Relaxed structures: YN

One point defect at a time was put into YN: Y vacancy; H interstitial; Cu interstitial. The perfect cell has 32 atoms. Its lattice was held, and the atoms relaxed.

A neutral Y vacancy in YN (Fm-3m), 32-atom cell, spin-polarized, relaxed in PBE (Quantum ESPRESSO):
{"group": "Im-3m", "cell": {"a": 9.812}, "sites": [["N", "8c", 0.25, 0.25, 0.25], ["N", "12d", 0, 0.25, 0.5], ["N", "12e", 0, 0, 0.2676], ["Y", "6b", 0, 0, 0.5], ["Y", "24h", 0, 0.2469, 0.2469]]}

A neutral H interstitial in YN (Fm-3m), 32-atom cell, relaxed in PBE (Quantum ESPRESSO):
{"group": "R3m", "cell": {"a": 13.876, "c": 8.497}, "sites": [["H", "3a", 0, 0, 0.6132], ["N", "3a", 0, 0, 0.49], ["N", "9b", 0.0831, 0.1663, 0.1641], ["N", "9b", 0.1658, 0.0829, 0.8274], ["N", "9b", 0.1671, 0.3342, 0.8298], ["N", "18c", 0.0004, 0.2506, 0.497], ["Y", "3a", 0, 0, 0.9934], ["Y", "9b", 0.0883, 0.1767, 0.6666], ["Y", "9b", 0.1671, 0.3342, 0.3299], ["Y", "9b", 0.1689, 0.0844, 0.3281], ["Y", "18c", 0.0009, 0.25, 0.9974]]}

A neutral Cu interstitial in YN (Fm-3m), 32-atom cell, spin-polarized, relaxed in PBE (Quantum ESPRESSO):
{"group": "I-43m", "cell": {"a": 9.812}, "sites": [["Cu", "2a", 0, 0, 0], ["N", "8c", 0.1246, 0.1246, 0.1246], ["N", "24g", 0.1216, 0.3732, 0.3732], ["Y", "8c", 0.1422, 0.1422, 0.8578], ["Y", "24g", 0.1215, 0.1215, 0.3729]]}
